Relaxed structures: TaW3S7Se

One point defect at a time was put into TaW3S7Se: S vacancy (site 2 of 7); W vacancy (site 2 of 3). The perfect cell has 36 atoms. Its lattice was held, and the atoms relaxed.

A neutral S vacancy (site 2 of 7) in TaW3S7Se (P3m1), 36-atom cell, relaxed in PBE+D3(BJ) (GPAW):
{"group": "P31m", "cell": {"a": 5.552, "c": 24.297}, "sites": [["S", "1a", 0, 0, 0.307], ["S", "1a", 0, 0, 0.8131], ["S", "2b", "1/3", "2/3", 0.307], ["S", "2b", "1/3", "2/3", 0.8121], ["S", "2b", "1/3", "2/3", 0.9398], ["S", "3c", 0, 0.3331, 0.6919], ["S", "3c", 0, 0.3332, 0.1889], ["S", "3c", 0, 0.3334, 0.0572], ["S", "3c", 0, 0.3334, 0.5637], ["Se", "1a", 0, 0, 0.4415], ["Se", "2b", "1/3", "2/3", 0.4415], ["Ta", "1a", 0, 0, 0.123], ["Ta", "2b", "1/3", "2/3", 0.1232], ["W", "1a", 0, 0, 0.6278], ["W", "2b", "1/3", "2/3", 0.6278], ["W", "3c", 0, 0.3301, 0.8761], ["W", "3c", 0, 0.3333, 0.3705]]}

A neutral W vacancy (site 2 of 3) in TaW3S7Se (P3m1), 36-atom cell, relaxed in PBE+D3(BJ) (GPAW):
35
Lattice="5.5516 0 0 2.7758 0 4.8079 0 -24.2973 0" pbc="T T T"
S 5.538 -22.814 0.01
W 3.688 -21.258 0.01
S 5.538 -19.699 0.01
Se 5.538 -10.745 0.01
W 3.687 -9.018 0.009
S 5.538 -7.478 0.01
S 3.688 -4.604 0.01
Ta 5.538 -3.004 0.01
S 3.688 -1.402 0.01
S 3.636 -13.729 0.079
S 2.762 -22.815 1.612
W 6.464 -21.258 1.612
S 2.762 -19.7 1.612
W 2.762 -15.544 1.612
S 0.998 -13.729 1.622
Se 2.762 -10.738 1.612
W 6.463 -9.018 1.613
S 2.762 -7.477 1.612
S 6.464 -4.604 1.612
Ta 2.762 -3.004 1.612
S 6.463 -1.402 1.612
S 6.428 -16.752 1.694
S 3.654 -13.729 3.135
S 5.538 -22.815 3.215
W 3.688 -21.258 3.215
S 5.538 -19.705 3.215
S 3.776 -16.752 3.205
W 5.538 -14.943 3.215
Se 5.538 -10.746 3.215
W 3.689 -9.018 3.215
S 5.538 -7.477 3.215
S 3.688 -4.604 3.215
Ta 5.538 -3.004 3.215
S 3.688 -1.402 3.215
S 6.41 -16.752 4.746
